Relaxed structures from a DFT study of interstitial H in Dy2O3 (Ia-3)

They can include metastable forms and reference structures, such as a clean host or a free molecule. Learned potentials proposed many of the starting structures, and made any amorphous part.

A periodic cell (Dy32HO48, charge +1), relaxed in DD-RSH-CAM:
81
Lattice="0 0 -10.5989 0 10.5989 0 10.5989 0 0" pbc="T T T"
Dy 7.924 2.293 -10.581
Dy 2.67 2.995 -10.593
Dy 0.008 5.326 -10.57
Dy 2.658 8.269 -10.591
Dy 10.597 10.576 -10.586
O 3.806 1.365 -9.564
O 6.795 3.922 -9.553
O 9.104 9.223 -9.55
O 1.505 6.67 -9.539
O 9.552 1.486 -9.227
O 1.052 3.799 -9.226
O 6.351 6.788 -9.232
O 4.258 9.092 -9.237
O 6.668 1.033 -9.108
O 3.931 4.249 -9.105
O 9.228 6.349 -9.093
O 1.375 9.544 -9.099
Dy 5.311 2.651 -8.301
Dy 0.004 7.936 -8.293
Dy 2.999 10.585 -7.963
Dy 8.274 10.591 -7.955
Dy 2.322 5.3 -7.944
Dy 7.615 5.29 -7.948
Dy 0.003 2.643 -7.619
Dy 5.301 7.937 -7.615
O 1.391 1.042 -6.793
O 9.231 4.24 -6.787
O 3.932 6.341 -6.781
O 6.668 9.544 -6.787
O 4.283 1.486 -6.692
O 6.348 3.793 -6.67
O 1.053 6.8 -6.664
O 9.536 9.073 -6.683
O 6.801 6.664 -6.353
O 3.803 9.221 -6.353
O 9.121 1.347 -6.34
O 1.498 3.923 -6.345
Dy 2.736 2.34 -5.382
Dy 10.589 10.502 -5.386
Dy 7.944 2.966 -5.308
Dy 0.008 5.311 -5.308
Dy 5.321 5.303 -5.293
Dy 2.664 7.612 -5.293
Dy 7.932 8.268 -5.291
Dy 5.296 10.577 -5.297
H 0.25 2.382 -4.381
O 6.776 1.359 -4.256
O 3.822 3.931 -4.267
O 9.102 6.646 -4.246
O 1.511 9.28 -4.242
O 0.869 1.706 -4.061
O 9.656 3.688 -3.95
O 4.26 6.792 -3.924
O 6.345 9.096 -3.924
O 3.856 1.068 -3.826
O 6.706 4.231 -3.802
O 1.375 6.361 -3.802
O 9.239 9.548 -3.824
Dy 5.298 2.646 -2.995
Dy 0.001 7.947 -2.981
Dy 2.992 5.299 -2.652
Dy 7.615 10.594 -2.656
Dy 8.295 5.295 -2.646
Dy 2.348 10.564 -2.608
Dy 5.312 7.933 -2.309
Dy 10.559 2.695 -2.135
O 9.217 1.036 -1.466
O 1.377 4.277 -1.459
O 6.69 6.33 -1.51
O 3.919 9.551 -1.513
O 6.34 1.486 -1.379
O 4.256 3.802 -1.38
O 9.558 6.795 -1.371
O 1.059 9.095 -1.367
O 1.496 1.375 -1.092
O 3.812 6.668 -1.051
O 6.796 9.22 -1.053
O 9.092 3.937 -1.016
Dy 5.306 5.296 -0.004
Dy 7.95 7.607 0
Dy 5.306 10.589 -0.003

A periodic cell (Dy32HO48, charge -1), relaxed in DD-RSH-CAM:
81
Lattice="0 0 -10.5989 0 10.5989 0 10.5989 0 0" pbc="T T T"
Dy 0.111 0.112 -10.494
Dy 2.571 2.93 -10.517
O 3.927 1.39 -9.611
O 6.792 3.935 -9.562
O 1.492 6.676 -9.571
O 9.126 9.247 -9.551
H 1.442 1.437 -9.162
O 9.452 1.521 -9.217
O 0.994 3.926 -9.215
O 6.335 6.803 -9.236
O 4.249 9.119 -9.245
O 6.676 1.033 -9.113
O 3.914 4.246 -9.087
O 9.209 6.357 -9.119
O 1.388 9.452 -9.083
Dy 5.316 2.648 -8.305
Dy 10.586 7.939 -8.292
Dy 2.93 0.088 -8.034
Dy 2.3 5.316 -7.957
Dy 7.616 5.297 -7.957
Dy 8.281 10.595 -7.957
Dy 0.087 2.571 -7.674
Dy 5.275 7.968 -7.622
O 9.243 4.241 -6.823
O 3.928 6.356 -6.797
O 6.662 9.547 -6.803
O 1.39 0.993 -6.678
O 4.247 1.518 -6.692
O 6.357 3.806 -6.677
O 1.044 6.791 -6.669
O 9.54 9.089 -6.667
O 9.119 1.358 -6.357
O 1.519 3.912 -6.359
O 6.789 6.671 -6.354
O 3.782 9.242 -6.364
Dy 5.283 0.001 -5.327
Dy 2.649 2.299 -5.29
Dy 7.969 2.982 -5.329
Dy 0.002 5.278 -5.323
Dy 5.295 5.294 -5.311
Dy 2.649 7.616 -5.307
Dy 7.941 8.282 -5.303
Dy 10.587 10.588 -5.283
O 6.803 1.368 -4.27
O 9.107 6.664 -4.268
O 3.807 3.927 -4.248
O 1.486 9.209 -4.247
O 1.034 1.491 -3.929
O 9.549 3.802 -3.943
O 4.251 6.788 -3.933
O 6.337 9.107 -3.94
O 3.936 1.043 -3.813
O 6.672 4.25 -3.816
O 1.369 6.334 -3.802
O 9.218 9.527 -3.793
Dy 5.298 2.648 -2.988
Dy 0.005 7.95 -2.976
Dy 7.628 0.003 -2.654
Dy 8.282 5.301 -2.664
Dy 2.314 10.586 -2.665
Dy 2.983 5.275 -2.636
Dy 10.595 2.647 -2.324
Dy 5.301 7.94 -2.323
O 9.247 1.053 -1.48
O 1.359 4.248 -1.487
O 6.665 6.337 -1.498
O 3.938 9.54 -1.515
O 6.358 1.485 -1.395
O 4.242 3.782 -1.362
O 9.528 6.81 -1.388
O 1.054 9.124 -1.358
O 1.522 1.387 -1.153
O 9.09 3.938 -1.065
O 3.803 6.661 -1.056
O 6.811 9.217 -1.077
Dy 7.94 2.313 -0.019
Dy 5.279 5.282 -0.003
Dy 10.59 5.321 -0.018
Dy 7.951 7.627 -0.002
Dy 2.648 8.281 -0.01
Dy 5.322 10.586 -0.016

A periodic cell (Dy32HO48, net moment 1 μB), relaxed in DD-RSH-CAM:
81
Lattice="0 0 -10.5989 0 10.5989 0 10.5989 0 0" pbc="T T T"
O 3.822 1.372 -9.57
O 6.794 3.928 -9.559
O 1.496 6.67 -9.56
O 9.105 9.229 -9.559
H 1.43 1.429 -9.175
O 9.534 1.502 -9.23
O 1.035 3.822 -9.232
O 6.345 6.797 -9.232
O 4.255 9.102 -9.232
O 6.671 1.044 -9.109
O 3.925 4.253 -9.111
O 9.225 6.345 -9.11
O 1.375 9.533 -9.102
Dy 5.3 2.65 -8.297
Dy 10.595 7.945 -8.293
Dy 2.993 0.001 -7.959
Dy 2.308 5.299 -7.954
Dy 7.608 5.299 -7.955
Dy 8.289 10.597 -7.954
Dy 0.002 2.646 -7.612
Dy 5.3 7.947 -7.613
O 1.373 1.034 -6.783
O 9.226 4.255 -6.8
O 3.927 6.345 -6.803
O 6.671 9.552 -6.802
O 4.253 1.494 -6.68
O 6.345 3.802 -6.678
O 1.046 6.794 -6.676
O 9.55 9.1 -6.675
O 9.103 1.373 -6.35
O 1.494 3.924 -6.352
O 6.796 6.67 -6.35
O 3.805 9.225 -6.349
Dy 2.651 2.307 -5.305
Dy 7.948 2.992 -5.305
Dy -0.001 5.3 -5.305
Dy 5.299 5.298 -5.306
Dy 2.65 7.607 -5.305
Dy 7.948 8.287 -5.305
Dy 5.301 10.597 -5.305
Dy 10.594 10.595 -5.3
O 6.797 1.372 -4.26
O 3.802 3.926 -4.26
O 9.103 6.671 -4.259
O 1.495 9.224 -4.259
O 1.045 1.495 -3.934
O 9.553 3.802 -3.935
O 4.255 6.795 -3.935
O 6.346 9.102 -3.933
O 3.929 1.046 -3.811
O 6.67 4.254 -3.809
O 1.373 6.344 -3.808
O 9.226 9.549 -3.805
Dy 5.3 2.649 -2.997
Dy 0.001 7.948 -2.996
Dy 7.609 0.001 -2.656
Dy 2.993 5.299 -2.657
Dy 8.288 5.3 -2.657
Dy 2.312 10.595 -2.659
Dy 10.598 2.65 -2.316
Dy 5.301 7.947 -2.317
O 9.229 1.045 -1.5
O 1.373 4.254 -1.502
O 6.672 6.345 -1.502
O 3.93 9.549 -1.505
O 6.346 1.495 -1.381
O 4.256 3.804 -1.379
O 9.55 6.799 -1.38
O 1.046 9.104 -1.376
O 1.503 1.374 -1.071
O 9.1 3.929 -1.055
O 3.803 6.67 -1.053
O 6.8 9.225 -1.055
Dy 0.007 0.006 0
Dy 7.946 2.311 -0.01
Dy 2.646 2.993 -0.005
Dy 5.3 5.3 -0.007
Dy 10.596 5.304 -0.012
Dy 7.949 7.608 -0.005
Dy 2.651 8.288 -0.007
Dy 5.305 10.593 -0.009
